Crystal record: CaSrSb2As2 (Pm)

This crystal was modelled from BaSrSb2As2 (Pm) by replacing Ba by Ca.

PBEsol: plane-wave DFT (our DFT code), gave the structure
MACE-MPA-0: machine-learned potential, relaxed for itself
r2SCAN: meta-GGA DFT (VASP), relaxed for itself

Computing times, on virtual CPUs of a shared Intel Xeon server
Method | k-points | One run
PBEsol (our DFT code) | 9×9×4 | 2.5 min on 1 CPU
r2SCAN (VASP) | 9×9×4 | not given
TM (VASP) | 9×9×4 | not given
HSE06 (our DFT code) | 7×7×3 | 3.3 min on 2 CPUs
MACE-MPA-0 | n/a | under 1 s on 1 CPU
One run is the wall time to compute the 6-atom cell from scratch, at fixed geometry with those k-points, plus any analysis of its bands, orbitals and charges, which differs between methods.

PBEsol: This metal's shear constants change too much with the k-mesh or smearing to give. The density of states is a broadened average over interpolated bands, and can be 20% or more from the value at the Fermi level itself.

The crystal is monoclinic (Pm). Its primitive cell in JSON:
{"lattice_angstrom": [[4.3552, 0.0, -0.0162], [0.0, 4.222, 0.0], [-1.9911, 0.0, 8.6352]], "species": ["As", "As", "Sr", "Sb", "Sb", "Ca"], "fractional": [[0.3786, 0.0, 0.7297], [0.4513, 0.5, 0.8932], [0.818, 0.5, 0.603], [0.6253, 0.0, 0.274], [0.1823, 0.5, 0.3016], [0.9985, 0.0, 0.9925]]}

Property | PBEsol | MACE-MPA-0 | r2SCAN
Formation energy (eV/atom) | −0.732 | −0.696 | −0.833
Volume per atom (Å³) | 26.44 | 27.72 | 27.80
Bulk modulus (GPa) | 40 | 36 | n/a
Density of states at E_F (states/eV per atom) | 0.28 | n/a | 0.25

It has no band gap in PBEsol, and the states at the Fermi level are mainly Sb p and As p. It has none in HSE06 either.

At 0 K, PBEsol finds no imaginary vibration at the zone centre.